Crystal record: TiZrVTe6 (Cm)

This crystal was derived from HfZrVTe6 (Cm; itself made from ZrTe2 by substitution) by replacing Hf by Ti.

Method
We optimised the atoms and lattice with plane-wave r2SCAN+rVV10, keeping the symmetry. We then ran the hybrid HSE06 on the result. For comparison we relaxed it with rVV10.

Computing times, on virtual CPUs of a shared AMD EPYC server
Method | k-points | One run
r2SCAN+rVV10 | 8×8×3 | 3.3 min on 2 CPUs
rVV10 | 8×8×3 | 2.1 min on 2 CPUs
HSE06 | 8×8×3 | 2.5 min on 16 CPUs
PBEsol+DMFT (w2dynamics) | 10×10×4 | not given
One run is the wall time to compute the 9-atom cell from scratch, at fixed geometry with those k-points, plus any analysis of its bands, orbitals and charges, which differs between methods. DMFT's k-points and times are for primitive cells, which can have fewer atoms, and one run covers its bands and all the iterations of its loop.

r2SCAN+rVV10 tends to overstate a metal's moments. HSE06 tends to make a metal's bands too wide and its moments too large, so a GGA is often nearer to measurement. The density of states is a broadened average over interpolated bands, and can be 20% or more from the value at the Fermi level itself. Bulk TiZrVTe6 was computed with parallel spins. At its relaxed geometry under rVV10, the lower of two antiparallel starts ends within 15 meV per magnetic atom, so the true order is left open.

Structure
The crystal is monoclinic (Cm). Its primitive cell in extended XYZ format, in Å:
9
Lattice="0 -3.8124 0 -7.4319 1.9062 0.022 3.0284 0 -8.9428" pbc="T T T"
V -2.942 0 -5.944
Zr -4.356 -1.906 -8.859
Te -0.962 -1.906 -5.712
Te -4.94 -1.906 -6.073
Te 0.504 0 -2.818
Te -3.485 0 -3.225
Te -2.249 0 -8.67
Te -2.083 -1.906 -0.279
Ti -1.504 -1.906 -3.025

Properties
Method | Formation energy (eV/atom) | Spin moment per atom (μB) | Volume per atom (Å³) | Density of states at E_F (states/eV per atom)
r2SCAN+rVV10 | −0.766 | 0.21 | 28.12 | 0.37
HSE06 | n/a | 0.20 | n/a | 0.18
rVV10 | −0.558 | 0.19 | 28.77 | 0.62

It has no band gap in r2SCAN+rVV10, and the states at the Fermi level are mainly Te p and V d. It has none in HSE06 either. Dynamical mean-field theory (PBEsol+DMFT in w2dynamics; U = 3.7 eV and J = 0.57 eV on Ti d; U = 4.9 eV and J = 0.64 eV on V d; a static U of 2 eV on Te p) describes the paramagnet at 600 K. Such results depend on U and J, and some true Mott insulators stay metals. The paramagnet is a metal whose quasiparticles are damped, so its mass enhancement is rough. It has a mass enhancement of 2.5 and unscreened d moments of up to 1.8 μB.